Relaxed structures: SnSSe

In SnSSe, one Se atom in 8 (site 4 of 4) was replaced by P, Br or Sb. All runs used one cell of 24 atoms, in which the atoms and the lattice relaxed.

SnSSe (Cm), relaxed in PBE+D3(BJ) (GPAW):
{"group": "Cm", "cell": {"a": 24.45, "b": 3.753, "c": 6.492, "beta": 105.12}, "sites": [["S", "2a", 0.0625, 0, 0.3931], ["S", "2a", 0.1902, 0, 0.8594], ["S", "2a", 0.3127, 0.5, 0.1481], ["S", "2a", 0.3128, 0, 0.6461], ["Se", "2a", 0.0697, 0.5, 0.8987], ["Se", "2a", 0.1828, 0.5, 0.3539], ["Se", "2a", 0.4326, 0, 0.0974], ["Se", "2a", 0.4327, 0.5, 0.5994], ["Sn", "2a", 0.0006, 0.5, 0.4968], ["Sn", "2a", 0.0012, 0, 0.0006], ["Sn", "2a", 0.2508, 0, 0.2515], ["Sn", "2a", 0.2515, 0.5, 0.7552]]}

P substituting for Se (site 4 of 4) in SnSSe (Cm), 1 in 8, relaxed in PBE+D3(BJ) (GPAW):
24
Lattice="-1.5573 -3.7759 6.3644 -1.5391 3.7704 6.3657 -10.0679 1.8608 -6.11" pbc="T T T"
Sn -5.324 0.026 -1.467
Se -9.654 1.823 -1.476
P -4.156 1.876 -0.083
Sn -0.078 -0.003 0.032
S -7.304 0 0.289
Se -10.382 -0.023 1.697
Sn -6.083 1.867 1.712
Se -10.409 3.734 1.724
S -2.008 0.042 1.756
S -5.018 -0.055 3.09
S -5.017 3.789 3.091
Sn -0.915 -1.887 3.151
Sn -0.807 1.888 3.179
S -8.113 -1.898 3.457
S -7.992 1.873 3.507
Sn -6.872 -0.05 4.889
Se -11.19 1.889 4.899
Se -2.898 1.89 4.896
Se -3.008 -1.896 4.973
Sn -1.641 -0.001 6.39
Se -5.667 1.868 6.39
S -8.862 -0.035 6.644
S -3.559 -0.036 8.126
Sn -7.78 1.866 8.064

Br substituting for Se (site 4 of 4) in SnSSe (Cm), 1 in 8, relaxed in PBE+D3(BJ) (GPAW):
24
Lattice="-1.6549 -3.7477 6.3065 -1.6511 3.7686 6.32 -10.7414 1.8631 -6.0578" pbc="T T T"
Se -10.278 1.869 -1.457
Br -4.447 1.87 0.073
S -7.768 0.024 0.287
Sn -6.628 -1.878 1.734
Se -11.106 -0.017 1.676
S -1.952 -0.002 1.716
Se -11.096 3.761 1.681
Sn -6.762 1.88 1.787
S -5.533 0.021 3.139
S -5.532 3.729 3.147
Sn -13.208 -0.002 3.375
S -8.731 1.887 3.432
Sn -13.189 3.759 3.384
S -8.596 -1.872 3.482
Se -2.937 -1.864 4.805
Sn -7.531 0.075 4.814
Se -2.946 1.888 4.823
Sn -7.531 3.69 4.819
Se -11.936 1.874 4.869
Sn -1.653 0.012 6.295
Se -6.174 1.881 6.334
S -9.42 -0.003 6.603
S -3.596 0.026 8.028
Sn -3.325 0.02 12.606

Sb substituting for Se (site 4 of 4) in SnSSe (Cm), 1 in 8, relaxed in PBE+D3(BJ) (GPAW) (doubtful):
24
Lattice="-1.6327 -3.7688 6.4154 -1.618 3.7604 6.4142 -10.277 1.864 -6.0832" pbc="T T T"
Sn -5.503 0.027 -1.46
Se -9.917 1.874 -1.411
Sn -0.115 -0.002 -0.019
S -7.462 -0.001 0.342
S -2.081 0.036 1.735
Se -10.712 3.733 1.741
Se -10.736 -0.019 1.76
Sn -6.324 1.866 1.83
S -5.211 -0.061 3.179
Sn -0.893 1.88 3.175
S -5.213 3.797 3.186
S -8.315 -1.891 3.498
S -8.232 1.868 3.592
Se -3.077 -1.892 4.916
Se -3.004 1.88 4.902
Sn -7.109 -0.043 4.951
Se -11.535 1.835 5.009
Sn -1.75 -0.006 6.391
Se -5.87 1.88 6.497
Sb -5.482 -1.891 6.633
S -9.071 -0.031 6.754
S -3.713 -0.036 8.154
Sn -7.99 1.864 8.176
Sn -2.464 1.872 9.591
